Relaxed structures: Pb6S4SeTe

One point defect at a time was put into Pb6S4SeTe: S vacancy (site 2 of 4); Pb vacancy (next to 5 S). The perfect cell has 36 atoms. Its lattice was held, and the atoms relaxed.

A neutral S vacancy (site 2 of 4) in Pb6S4SeTe (Cm), 36-atom cell, relaxed in r2SCAN+rVV10:
35
Lattice="-7.3974 6.3226 -0.1111 7.3974 6.3226 0.1111 -0.2554 -6.3226 -10.7359" pbc="T T T"
Pb -5.6 -0.029 -10.677
Pb 1.798 -2.079 -10.566
Pb 1.822 2.108 -10.561
S -4.261 2.108 -9.064
S 3.178 0.015 -8.958
S 3.178 4.2 -8.958
S -0.97 -0.053 -8.709
S -0.97 4.268 -8.709
Pb 0.193 -2.26 -7.277
Pb -3.298 -0.014 -7.343
Pb 4.521 2.108 -7.349
Pb -3.298 4.229 -7.343
Pb 0.193 6.475 -7.277
Pb 0.385 2.108 -7.24
Se -1.875 2.108 -5.531
Se -1.914 6.328 -5.488
Se 5.483 4.21 -5.377
S 1.574 0.004 -5.181
S -5.854 2.108 -5.238
S 1.574 4.211 -5.181
Pb 2.903 2.108 -3.877
Pb -0.701 0.038 -3.751
Pb -4.497 4.19 -3.766
Pb -0.701 4.177 -3.751
Pb 2.901 6.347 -3.655
Pb -0.763 8.43 -3.705
Te 0.711 2.108 -1.739
Te 0.631 6.319 -1.704
Te 0.631 10.541 -1.704
S -3.258 2.108 -1.63
S -3.21 6.296 -1.555
S 4.187 4.241 -1.443
Pb -1.926 4.28 -0.121
Pb -1.903 8.43 -0.06
Pb 5.472 6.257 -0.01

A neutral S vacancy (site 2 of 4) in Pb6S4SeTe (Cm), 36-atom cell, relaxed in rVV10:
35
Lattice="-7.5163 6.4142 -0.1192 7.5163 6.4142 0.1192 -0.269 -6.4142 -10.883" pbc="T T T"
Pb -5.694 -0.029 -10.827
Pb 1.822 -2.109 -10.708
Pb 1.853 2.138 -10.706
S -4.386 2.138 -9.179
S 3.197 0.023 -9.063
S 3.197 4.254 -9.063
S -0.979 -0.051 -8.86
S -0.979 4.327 -8.86
Pb 4.593 2.138 -7.478
Pb -3.348 -0.012 -7.443
Pb -3.348 4.288 -7.443
Pb 0.217 -2.28 -7.348
Pb 0.394 2.138 -7.33
Pb 0.217 6.556 -7.348
Se -1.94 2.138 -5.597
Se -1.988 6.426 -5.561
S -5.922 2.138 -5.354
Se 5.529 4.265 -5.442
S 1.633 0.007 -5.274
S 1.633 4.269 -5.274
Pb 2.95 2.138 -3.875
Pb -0.689 0.027 -3.825
Pb -0.689 4.249 -3.825
Pb -4.554 4.255 -3.78
Pb -0.749 8.552 -3.774
Pb 2.962 6.436 -3.661
S -3.306 2.138 -1.69
Te 0.655 2.138 -1.72
Te 0.599 6.414 -1.707
Te 0.599 10.691 -1.707
S -3.27 6.392 -1.627
S 4.247 4.299 -1.508
Pb -1.957 4.35 -0.117
Pb -1.947 8.552 -0.052
Pb 5.56 6.341 0.002

A neutral Pb vacancy (next to 5 S) in Pb6S4SeTe (Cm), 36-atom cell, relaxed in r2SCAN+rVV10:
35
Lattice="-7.3974 6.3226 -0.1111 7.3974 6.3226 0.1111 -0.2554 -6.3226 -10.7359" pbc="T T T"
Pb 1.969 -2.052 -10.683
Pb -5.657 0 -10.689
Pb 1.969 2.052 -10.683
S -4.276 2.192 -9.076
S 3.121 4.131 -8.965
S 2.86 0 -8.844
S -0.884 -4.172 -8.703
S -1.002 0 -8.73
S -0.884 4.172 -8.703
Pb -3.192 4.253 -7.417
Pb -3.269 0 -7.346
Pb 4.206 2.07 -7.306
Pb 0.298 6.323 -7.323
Pb 0.38 -2.023 -7.21
Pb 0.38 2.023 -7.21
Se -1.962 2.099 -5.503
Se -1.88 6.323 -5.49
Se 5.436 4.223 -5.391
S 1.482 0 -5.177
S -5.758 2.112 -5.244
S 1.639 4.211 -5.133
Pb -0.665 4.21 -3.811
Pb -0.665 8.435 -3.811
Pb -0.695 0 -3.707
Pb -4.458 4.14 -3.667
Pb 2.94 2.183 -3.556
Pb 2.964 6.323 -3.603
S -3.253 2.235 -1.823
S 4.145 4.088 -1.712
Te 0.566 6.323 -1.677
Te 0.56 2.094 -1.637
Te 0.56 10.551 -1.637
S -3.24 6.323 -1.529
Pb -1.907 4.164 -0.125
Pb -1.907 8.481 -0.125

A neutral Pb vacancy (next to 5 S) in Pb6S4SeTe (Cm), 36-atom cell, relaxed in rVV10:
35
Lattice="-7.5163 6.4142 -0.1192 7.5163 6.4142 0.1192 -0.269 -6.4142 -10.883" pbc="T T T"
Pb 2.016 -2.074 -10.829
Pb -5.762 0 -10.83
Pb 2.016 2.074 -10.829
S -4.383 2.219 -9.196
S 3.133 4.195 -9.077
S -1.02 0 -8.883
S 2.852 0 -8.917
S -0.869 -4.218 -8.847
S -0.869 4.218 -8.847
Pb -3.322 0 -7.453
Pb -3.219 4.305 -7.531
Pb 4.297 2.109 -7.412
Pb 0.304 6.414 -7.389
Pb 0.39 -2.053 -7.302
Pb 0.39 2.053 -7.302
Se -2.033 2.132 -5.577
Se 5.484 4.282 -5.458
Se -1.974 6.414 -5.548
S -5.839 2.139 -5.367
S 1.507 0 -5.222
S 1.677 4.275 -5.248
Pb -0.656 4.265 -3.877
Pb -0.656 8.563 -3.877
Pb -0.73 0 -3.728
Pb -4.535 4.226 -3.713
Pb 2.981 2.188 -3.594
Pb 3.013 6.414 -3.637
S -3.278 2.254 -1.873
S 4.238 4.16 -1.754
Te 0.534 6.414 -1.689
Te 0.538 2.138 -1.636
S -3.308 6.414 -1.593
Te 0.538 10.69 -1.636
Pb -1.932 4.233 -0.113
Pb -1.932 8.595 -0.113
